Relaxed structures: Pd

Films of Pd with (001) faces were cut to different thicknesses. Each has the bulk's composition, and bare surfaces. The in-plane lattice was held at the bulk's, and all atoms relaxed.

The (001) surface of Pd (Fm-3m), 5.8 Å film, relaxed in PBEsol (Quantum ESPRESSO):
3
Lattice="2.745 0 0 0 2.745 0 0 0 16.8783" pbc="T T F"
Pd 1.372 1.372 6.533
Pd 0 0 8.439
Pd 1.372 1.372 10.346

The (001) surface of Pd (Fm-3m), 5.8 Å film, relaxed in PBE (VASP):
3
Lattice="2.7874 0 0 0 2.7874 0 0 0 16.8783" pbc="T T F"
Pd 1.394 1.394 6.504
Pd 0 0 8.439
Pd 1.394 1.394 10.375

The (001) surface of Pd (Fm-3m), 5.8 Å film, relaxed in r2SCAN+SOC (our DFT code):
3
Lattice="2.765 0 0 0 2.765 0 0 0 16.8783" pbc="T T F"
Pd 1.382 1.382 6.516
Pd 0 0 8.439
Pd 1.382 1.382 10.363

The (001) surface of Pd (Fm-3m), 7.8 Å film, relaxed in PBEsol (Quantum ESPRESSO):
4
Lattice="2.745 0 0 0 2.745 0 0 0 18.8175" pbc="T T F"
Pd 1.372 1.372 6.539
Pd 0 0 8.447
Pd 1.372 1.372 10.371
Pd 0 0 12.278

The (001) surface of Pd (Fm-3m), 7.8 Å film, relaxed in PBE (VASP):
4
Lattice="2.7874 0 0 0 2.7874 0 0 0 18.8175" pbc="T T F"
Pd 1.394 1.394 6.496
Pd 0 0 8.433
Pd 1.394 1.394 10.384
Pd 0 0 12.322

The (001) surface of Pd (Fm-3m), 7.8 Å film, relaxed in r2SCAN+SOC (our DFT code):
4
Lattice="2.765 0 0 0 2.765 0 0 0 18.8175" pbc="T T F"
Pd 1.382 1.382 6.515
Pd 0 0 8.441
Pd 1.382 1.382 10.376
Pd 0 0 12.302

The (001) surface of Pd (Fm-3m), 9.7 Å film, relaxed in PBEsol (Quantum ESPRESSO):
5
Lattice="2.745 0 0 0 2.745 0 0 0 20.7567" pbc="T T F"
Pd 1.372 1.372 6.537
Pd 0 0 8.447
Pd 1.372 1.372 10.378
Pd 0 0 12.309
Pd 1.372 1.372 14.22

The (001) surface of Pd (Fm-3m), 9.7 Å film, relaxed in PBE (VASP):
5
Lattice="2.7874 0 0 0 2.7874 0 0 0 20.7567" pbc="T T F"
Pd 1.394 1.394 6.478
Pd 0 0 8.419
Pd 1.394 1.394 10.378
Pd 0 0 12.338
Pd 1.394 1.394 14.279

The (001) surface of Pd (Fm-3m), 9.7 Å film, relaxed in r2SCAN+SOC (our DFT code):
5
Lattice="2.765 0 0 0 2.765 0 0 0 20.7567" pbc="T T F"
Pd 1.382 1.382 6.506
Pd 0 0 8.435
Pd 1.382 1.382 10.378
Pd 0 0 12.321
Pd 1.382 1.382 14.251

The (001) surface of Pd (Fm-3m), 11.6 Å film, relaxed in PBEsol (Quantum ESPRESSO):
6
Lattice="2.745 0 0 0 2.745 0 0 0 22.6959" pbc="T T F"
Pd 1.372 1.372 6.535
Pd 0 0 8.446
Pd 1.372 1.372 10.379
Pd 0 0 12.317
Pd 1.372 1.372 14.25
Pd 0 0 16.161

The (001) surface of Pd (Fm-3m), 11.6 Å film, relaxed in PBE (VASP):
6
Lattice="2.7874 0 0 0 2.7874 0 0 0 22.6959" pbc="T T F"
Pd 1.394 1.394 6.461
Pd 0 0 8.404
Pd 1.394 1.394 10.364
Pd 0 0 12.332
Pd 1.394 1.394 14.292
Pd 0 0 16.235

The (001) surface of Pd (Fm-3m), 11.6 Å film, relaxed in r2SCAN+SOC (our DFT code):
6
Lattice="2.765 0 0 0 2.765 0 0 0 22.6959" pbc="T T F"
Pd 1.382 1.382 6.496
Pd 0 0 8.428
Pd 1.382 1.382 10.372
Pd 0 0 12.324
Pd 1.382 1.382 14.268
Pd 0 0 16.199
